Sr5PbSe6 (P-31m)

Sr5PbSe6 was derived from SrTe (P63/mmc) by replacing 16.7% of the Sr by Pb in an ordered pattern, then replacing Te by Se.

We optimised the atoms and lattice with plane-wave r2SCAN in VASP, keeping the symmetry. For comparison we relaxed it with the hybrid HSE06 (VASP) and PBEsol (VASP).

Computing times, on virtual CPUs of a shared Intel Xeon server
Method | k-points | One run
r2SCAN (VASP) | 4×4×3 | not given
r2SCAN (GPAW) | 4×4×3 | 13 min on 8 CPUs
PBEsol (VASP) | 4×4×3 | not given
MS2 (VASP) | 4×4×3 | not given
r2SCAN0 (VASP) | 2×2×2 | not given
HSE06 (VASP) | 2×2×2 | not given
One run is the wall time to compute the 12-atom cell from scratch, at fixed geometry with those k-points, plus any analysis of its bands, orbitals and charges, which differs between methods. Semilocal runs correct the energies, forces and stresses of r2SCAN0 (VASP) and HSE06 (VASP) for a coarse k-mesh, and a single run's time leaves them out.

Spin-orbit coupling is left out of the properties listed below, though the crystal holds Pb. The HSE06 k-mesh is coarse, which can put its gap about 0.05 eV off.

data_Sr5PbSe6
_symmetry_space_group_name_H-M 'P-31m'
_symmetry_Int_Tables_number 162
_cell_length_a 7.536
_cell_length_b 7.536
_cell_length_c 7.586
_cell_angle_alpha 90
_cell_angle_beta 90
_cell_angle_gamma 120
loop_
_atom_site_label
_atom_site_fract_x
_atom_site_fract_y
_atom_site_fract_z
Pb1 0 0 0
Sr1 0.3333 0.6667 0
Sr2 0 0 0.5
Sr3 0.3333 0.6667 0.5
Se1 0 0.6658 0.25

Sr has 6 Se at 3.14 to 3.15 Å; Pb has 6 Se at 3.15 Å.

Property | Method and value
Band gap (eV) | r2SCAN gives 2.71, HSE06 gives 3.08, PBEsol gives 2.21
Formation energy (eV/atom) | r2SCAN gives −2.007, HSE06 gives −1.905, PBEsol gives −1.732
Volume per atom (Å³) | r2SCAN gives 31.09, HSE06 gives 31.01, PBEsol gives 30.06
Mean static permittivity | PBEsol gives 18.0
Bulk modulus (GPa) | r2SCAN gives 45, PBEsol gives 45
Harmonic-mean electron mass (m_e) | r2SCAN gives 1.127, HSE06 gives 1.179

In r2SCAN the gap is indirect; the valence edge is mainly Se p; the conduction edge is mainly Sr d and Pb p. r2SCAN0 typically makes a semiconductor's gap 0.7 eV too wide. The hybrid r2SCAN0 in the program VASP disagrees on the band gap, giving 3.93 eV.

At 0 K, PBEsol finds no imaginary vibration at the zone centre.